Relaxed structures: MoTe2

Biaxial strain was applied to a sheet of MoTe2 in its plane. Positive strain is tensile. Only the atoms relaxed in the strained cells.

A sheet of MoTe2, -1% biaxial strain in its plane, relaxed in PBEsol (GPAW):
3
Lattice="3.4478 0 0 -1.7239 2.9859 0 0 0 16.632" pbc="T T F"
Te 1.724 0.995 6.5
Mo 0 1.991 8.316
Te 1.724 0.995 10.132

A sheet of MoTe2, -0.5% biaxial strain in its plane, relaxed in PBEsol (GPAW):
3
Lattice="3.4652 0 0 -1.7326 3.001 0 0 0 16.632" pbc="T T F"
Te 1.733 1 6.507
Mo 0 2.001 8.316
Te 1.733 1 10.125

A sheet of MoTe2, +0.5% biaxial strain in its plane, relaxed in PBEsol (GPAW):
3
Lattice="3.5001 0 0 -1.75 3.0311 0 0 0 16.632" pbc="T T F"
Te 1.75 1.01 6.52
Mo 0 2.021 8.316
Te 1.75 1.01 10.112

A sheet of MoTe2, +1% biaxial strain in its plane, relaxed in PBEsol (GPAW):
3
Lattice="3.5175 0 0 -1.7587 3.0462 0 0 0 16.632" pbc="T T F"
Te 1.759 1.015 6.527
Mo 0 2.031 8.316
Te 1.759 1.015 10.105
